Cu3PSe4 (I-43m)

Cu3PSe4 was derived from Na3PSe4 (I-43m) by replacing Na by Cu.

Method
We optimised the atoms and lattice with plane-wave PBEsol in VASP, keeping the symmetry. For comparison we relaxed it with the machine-learned potential PET-OMAD-S.

Computing times, on virtual CPUs of a shared server
Method | k-points | Work | Runs | Total CPU time
PBEsol (VASP) | 8×8×8 | 6 cells of 8 atoms, relaxed, some with phonons and elastic constants | 96 | 12 h
r2SCAN (VASP) | 8×8×8 | 6 cells of 8 atoms, fixed geometry | 19 | 1.9 h
PET-OMAD-S | n/a | 6 cells of 8 atoms, relaxed, some with phonons and elastic constants | 92 | 0.5 min
This crystal was computed as one of a series. A total includes any relaxation, mostly from another method's geometry, and further runs for band edges, spin states, other properties or references, whose cells and meshes can differ.

A machine-learned potential finds that this structure, once disturbed, distorts and gains at least 241 meV per atom. The formation energy's elemental references include orthorhombic P.

Structure
The crystal is cubic (I-43m). Its primitive cell in extended XYZ format, in Å:
8
Lattice="-3.264 3.264 3.264 3.264 -3.264 3.264 3.264 3.264 -3.264" pbc="T T T"
Cu 3.264 0 0
Cu 0 3.264 0
Cu 0 0 3.264
P 0 0 0
Se -1.299 1.299 1.299
Se 1.299 -1.299 1.299
Se 1.299 1.299 -1.299
Se 1.965 1.965 1.965

Cu has 8 Se at 2.69 to 3.07 Å; P has 4 Se at 2.25 Å.

Properties
Property | Method and value
Formation energy (eV/atom) | PBEsol gives 0.230, PET-OMAD-S gives 0.200
Volume per atom (Å³) | PBEsol gives 17.39, PET-OMAD-S gives 17.17
Highest TO phonon at Γ (cm⁻¹) | PBEsol gives 343, PET-OMAD-S gives 382

It has no band gap in PBEsol.

Experiment
A sample of this composition has been made, with a cell that fits Pmn21 (quoted by Shen et al., 2024).

Stability
At 0 K, PBEsol finds it unstable, with imaginary vibration at the zone centre (down to 79i cm⁻¹). In PBEsol it is unstable against its elements.